TaFe2B4 (Immm)

TaFe2B4 was modelled from MoFe2B4 (Immm) by replacing Mo by Ta.

How was it computed?
The geometry is from PBEsol (VASP, 520 eV cutoff) under symmetry constraints. Single-point runs followed with LAK (VASP). Values from the machine-learned potential PET-OMat-S follow a separate relaxation.

Computing times, on virtual CPUs of a shared server
Method | k-points | One run
PBEsol (VASP) | 13×13×13 | 3.3 min on 6 CPUs
LAK (VASP) | 13×13×13 | 8.5 min on 6 CPUs
PET-OMat-S | n/a | under 1 s on 1 CPU
One run is the wall time to compute the 7-atom cell from scratch, at fixed geometry with those k-points, plus any analysis of its bands, orbitals and charges, which differs between methods.

The density of states is a broadened average over interpolated bands, and can be 20% or more from the value at the Fermi level itself. Bulk TaFe2B4 was computed with parallel spins. At its relaxed geometry under PBEsol, the lower of two antiparallel starts ends within 15 meV per magnetic atom, so the true order is left open.

What does the calculation predict?
Property | PBEsol | PET-OMat-S | LAK
Formation energy (eV/atom) | −0.573 | −0.495 | n/a
Spin moment per atom (μB) | 0.26 | n/a | 0.62
Volume per atom (Å³) | 8.38 | 8.58 | n/a
Bulk modulus (GPa) | n/a | 262 | n/a
Density of states at E_F (states/eV per atom) | 0.56 | n/a | 0.42

It has no band gap in PBEsol, and the states at the Fermi level are mainly Fe d.

What is known of its stability?
At 0 K, PET-OMat-S finds no imaginary vibration in a supercell of 28 atoms.

Where are the atoms?
{"space_group": "Immm (No. 71)", "abc_angstrom": [2.986, 3.142, 12.499], "angles": [90, 90, 90], "sites": [["B", "4j", 0, 0.5, 0.0748], ["B", "4i", 0, 0, 0.3482], ["Fe", "4i", 0, 0, 0.1857], ["Ta", "2b", 0.5, 0, 0]]}